Crystal record: KHgN3O6 (R3)

This crystal was built from KCdN3O6 (R3) by replacing Cd by Hg.

Structure relaxed by PBEsol in the program VASP. Also run on that structure: the hybrid HSE06 (Quantum ESPRESSO).

Computing times, on virtual CPUs of a shared Intel Xeon server
Method | k-points | One run
PBEsol (VASP) | 5×5×5 | not given
r2SCAN (VASP) | 5×5×5 | not given
HSE06 (Quantum ESPRESSO) | 3×3×3 | 4.6 min on 16 CPUs
CAM-B3LYP (VASP) | 3×3×3 | not given
HSE06+BSE (VASP) | 6×6×6 | not given
One run is the wall time to compute the 11-atom cell from scratch, at fixed geometry with those k-points, plus any analysis of its bands, orbitals and charges, which differs between methods. Semilocal runs correct the energies, forces and stresses of CAM-B3LYP (VASP) for a coarse k-mesh, and a single run's time leaves them out. The time of a method with +BSE in its name includes its semilocal bands and screening, but not the run whose gap it borrows.

The HSE06 k-mesh misses a band edge, which was reached by a step of 0.57 eV along the PBEsol bands. Spin-orbit coupling is left out of the properties listed below, though the crystal holds Hg.

The crystal is trigonal (R3). Its primitive cell in JSON:
{"lattice_angstrom": [[3.8504, 2.223, 3.14], [-3.8504, 2.223, 3.14], [0.0, -4.4461, 3.14]], "species": ["N", "N", "N", "O", "O", "O", "O", "O", "O", "K", "Hg"], "fractional": [[0.4805, 0.545, 0.9253], [0.9253, 0.4805, 0.545], [0.545, 0.9253, 0.4805], [0.2866, 0.5384, 0.0501], [0.0501, 0.2866, 0.5384], [0.5384, 0.0501, 0.2866], [0.5351, 0.0379, 0.6799], [0.6799, 0.5351, 0.0379], [0.0379, 0.6799, 0.5351], [0.9733, 0.9733, 0.9733], [0.4707, 0.4707, 0.4707]]}

Property | PBEsol | HSE06
Band gap (eV) | 1.20 | 2.69
Formation energy (eV/atom) | −0.599 | n/a
Volume per atom (Å³) | 14.66 | n/a
Mean static permittivity | 9.8 | n/a

In PBEsol the gap is indirect; the conduction edge is mainly Hg s and O p. CAM-B3LYP typically makes a semiconductor's gap 2.5 eV too wide. The hybrid CAM-B3LYP in the program VASP disagrees on the band gap, giving 6.08 eV. BEEF-vdW in the program VASP disagrees on the volume per atom, giving 15.97 Å³. The machine-learned potential SevenNet-l3i5 has no result, as it relaxes the crystal to another structure. Excitons were added by the Bethe-Salpeter equation (HSE06+BSE, in VASP), on r2SCAN bands moved rigidly to the gap of HSE06. In tests, such excitons' binding energies lay 10 to 90% above those of published calculations. The ions are held still. In a polar crystal their screening weakens the real binding, at times severalfold if it is well under 1 eV. HSE06's gap is often 1 to 3 eV too narrow in a wide-gap crystal, and about 1 eV in a thin film, which puts the excitons too low by as much, and an index up to 15% too high. In HSE06+BSE, the lowest direct exciton's binding energy is 2.09 eV and the lowest bright exciton's energy is 2.67 eV. The binding energy counts from the smallest direct gap, and that exciton is dark or weak.

At 0 K, PBEsol finds no imaginary vibration at the zone centre.